Relaxed structures: BiSe

The crystal structure of BiSe was changed from P-3m1 to NiAs type, P21/c, zinc blende or rocksalt. The composition was held, and the atoms and the lattice relaxed within each structure's symmetry.

BiSe (P63/mmc), relaxed in PBE+D3(BJ) (VASP):
{"group": "P6_3/mmc", "cell": {"a": 3.838, "c": 8.393}, "sites": [["Bi", "2a", 0, 0, 0], ["Se", "2c", "1/3", "2/3", 0.25]]}

BiSe (F-43m), unstable to distortion according to a learned potential, relaxed in PBE+D3(BJ) (VASP):
{"group": "F-43m", "cell": {"a": 6.706}, "sites": [["Bi", "4a", 0, 0, 0], ["Se", "4d", 0.25, 0.25, 0.75]]}
